Relaxed structures: InGa2N3

In InGa2N3, every In atom was replaced by Al or Y. Each began in the structure of InGa2N3, and the atoms and the lattice relaxed within its symmetry.

AlGa2N3 (P3m1), relaxed in PBE (VASP):
{"group": "P3m1", "cell": {"a": 3.187, "c": 15.531}, "sites": [["Al", "1a", 0, 0, 0.5007], ["Al", "1a", 0, 0, 0.8311], ["Ga", "1a", 0, 0, 0.1662], ["Ga", "1c", "2/3", "1/3", 0.3359], ["Ga", "1c", "2/3", "1/3", 0.6665], ["Ga", "1c", "2/3", "1/3", 0.9968], ["N", "1a", 0, 0, 0.2936], ["N", "1a", 0, 0, 0.6234], ["N", "1a", 0, 0, 0.9539], ["N", "1c", "2/3", "1/3", 0.1241], ["N", "1c", "2/3", "1/3", 0.4637], ["N", "1c", "2/3", "1/3", 0.7942]]}

YGa2N3 (P3m1), held on the lattice of InGa2N3, relaxed in PBE (VASP):
{"group": "P3m1", "cell": {"a": 3.336, "c": 16.399}, "sites": [["Ga", "1a", 0, 0, 0.1668], ["Ga", "1c", "2/3", "1/3", 0.014], ["Ga", "1c", "2/3", "1/3", 0.32], ["Ga", "1c", "2/3", "1/3", 0.6673], ["N", "1a", 0, 0, 0.2861], ["N", "1a", 0, 0, 0.6317], ["N", "1a", 0, 0, 0.9783], ["N", "1c", "2/3", "1/3", 0.133], ["N", "1c", "2/3", "1/3", 0.4373], ["N", "1c", "2/3", "1/3", 0.7842], ["Y", "1a", 0, 0, 0.4924], ["Y", "1a", 0, 0, 0.8389]]}
